Relaxed structures: Y2AgGe2

One point defect at a time was put into Y2AgGe2: Ag-on-Y antisite; Ge-on-Ag antisite; N interstitial. The perfect cell has 30 atoms. Its lattice was held, and the atoms relaxed.

A neutral Ag-on-Y antisite in Y2AgGe2 (P4/mbm), 30-atom cell, relaxed in r2SCAN:
{"group": "Amm2", "cell": {"a": 12.788, "b": 10.088, "c": 10.088}, "sites": [["Ag", "2a", 0, 0, 0.6995], ["Ag", "4e", 0.5, 0.2495, 0.7489], ["Ag", "8f", 0.176, 0.2484, 0.7473], ["Ge", "2b", 0.5, 0, 0.1251], ["Ge", "2b", 0.5, 0, 0.8754], ["Ge", "4c", 0.164, 0, 0.1259], ["Ge", "4c", 0.1671, 0, 0.8733], ["Ge", "4e", 0.5, 0.1251, 0.4995], ["Ge", "8f", 0.1641, 0.1256, 0.499], ["Y", "2a", 0, 0, 0.3334], ["Y", "4c", 0.3327, 0, 0.3236], ["Y", "4c", 0.3337, 0, 0.6749], ["Y", "4d", 0, 0.177, 0.9953], ["Y", "8f", 0.3326, 0.1767, 0.9995]]}

A neutral Ag-on-Y antisite in Y2AgGe2 (P4/mbm), 30-atom cell, relaxed in PBEsol:
{"group": "Amm2", "cell": {"a": 12.708, "b": 9.943, "c": 9.943}, "sites": [["Ag", "2a", 0, 0, 0.6928], ["Ag", "4e", 0.5, 0.2497, 0.7492], ["Ag", "8f", 0.1729, 0.2486, 0.748], ["Ge", "2b", 0.5, 0, 0.1278], ["Ge", "2b", 0.5, 0, 0.8741], ["Ge", "4c", 0.1635, 0, 0.1272], ["Ge", "4c", 0.1662, 0, 0.8694], ["Ge", "4e", 0.5, 0.1272, 0.4989], ["Ge", "8f", 0.1639, 0.1274, 0.5002], ["Y", "2a", 0, 0, 0.3346], ["Y", "4c", 0.3318, 0, 0.3251], ["Y", "4c", 0.3347, 0, 0.6739], ["Y", "4d", 0, 0.1763, 0.9955], ["Y", "8f", 0.3323, 0.1753, 0.9998]]}

A neutral Ge-on-Ag antisite in Y2AgGe2 (P4/mbm), 30-atom cell, relaxed in r2SCAN:
{"group": "P4/m", "cell": {"a": 7.133, "c": 12.788}, "sites": [["Ag", "1c", 0.5, 0.5, 0], ["Ag", "2g", 0, 0, 0.3472], ["Ag", "2h", 0.5, 0.5, 0.3278], ["Ge", "1a", 0, 0, 0], ["Ge", "4j", 0.1294, 0.3818, 0], ["Ge", "8l", 0.1248, 0.3754, 0.3327], ["Y", "4k", 0.1771, 0.6754, 0.5], ["Y", "8l", 0.1754, 0.6783, 0.1656]]}

A neutral Ge-on-Ag antisite in Y2AgGe2 (P4/mbm), 30-atom cell, relaxed in PBEsol:
{"group": "P4/m", "cell": {"a": 7.031, "c": 12.708}, "sites": [["Ag", "1c", 0.5, 0.5, 0], ["Ag", "2g", 0, 0, 0.342], ["Ag", "2h", 0.5, 0.5, 0.329], ["Ge", "1a", 0, 0, 0], ["Ge", "4j", 0.1327, 0.3808, 0], ["Ge", "8l", 0.1272, 0.3737, 0.333], ["Y", "4k", 0.1755, 0.6744, 0.5], ["Y", "8l", 0.1733, 0.6778, 0.166]]}

A neutral N interstitial in Y2AgGe2 (P4/mbm), 30-atom cell, relaxed in r2SCAN:
{"group": "P4/m", "cell": {"a": 7.133, "c": 12.788}, "sites": [["Ag", "1b", 0, 0, 0.5], ["Ag", "1d", 0.5, 0.5, 0.5], ["Ag", "2g", 0, 0, 0.1897], ["Ag", "2h", 0.5, 0.5, 0.1808], ["Ge", "4k", 0.1242, 0.6248, 0.5], ["Ge", "8l", 0.1321, 0.615, 0.1681], ["N", "1a", 0, 0, 0], ["Y", "4j", 0.1557, 0.2927, 0], ["Y", "8l", 0.1758, 0.3228, 0.3341]]}

A neutral N interstitial in Y2AgGe2 (P4/mbm), 30-atom cell, relaxed in PBEsol:
{"group": "P4/m", "cell": {"a": 7.031, "c": 12.708}, "sites": [["Ag", "1b", 0, 0, 0.5], ["Ag", "1d", 0.5, 0.5, 0.5], ["Ag", "2g", 0, 0, 0.1852], ["Ag", "2h", 0.5, 0.5, 0.1748], ["Ge", "4k", 0.1263, 0.6267, 0.5], ["Ge", "8l", 0.1331, 0.618, 0.1683], ["N", "1a", 0, 0, 0], ["Y", "4j", 0.1579, 0.2972, 0], ["Y", "8l", 0.1748, 0.324, 0.3341]]}
